Computed properties of AuIn2Bi2 (I4mm)

This crystal was derived from CuIn2Bi2 (Fmm2; itself made from In by substitution) by replacing Cu by Au.

The geometry is from PBE+D3(BJ) (VASP, 500 eV cutoff) under symmetry constraints.

Computing times, on virtual CPUs of a shared server
Method | k-points | One run
PBE+D3(BJ) (VASP) | 11×11×11 | 2.5 min on 4 CPUs
r2SCAN (VASP) | 11×11×11 | 16 min on 4 CPUs
One run is the wall time to compute the 5-atom cell from scratch, at fixed geometry with those k-points, plus any analysis of its bands, orbitals and charges, which differs between methods.

A machine-learned potential finds that this structure, once disturbed, distorts and gains at least 8 meV per atom. The density of states is a broadened average over interpolated bands, and can be 20% or more from the value at the Fermi level itself.

data_AuIn2Bi2
_symmetry_space_group_name_H-M 'I4mm'
_symmetry_Int_Tables_number 107
_cell_length_a 3.398
_cell_length_b 3.398
_cell_length_c 22.403
_cell_angle_alpha 90
_cell_angle_beta 90
_cell_angle_gamma 90
loop_
_atom_site_label
_atom_site_fract_x
_atom_site_fract_y
_atom_site_fract_z
Au1 0 0 0.807
In1 0 0 0.9891
In2 0 0 0.3845
Bi1 0 0 0.6004
Bi2 0 0 0.219

Method | Volume per atom (Å³) | Density of states at E_F (states/eV per atom)
PBE+D3(BJ) | 25.86 | 0.53

It has no band gap in PBE+D3(BJ).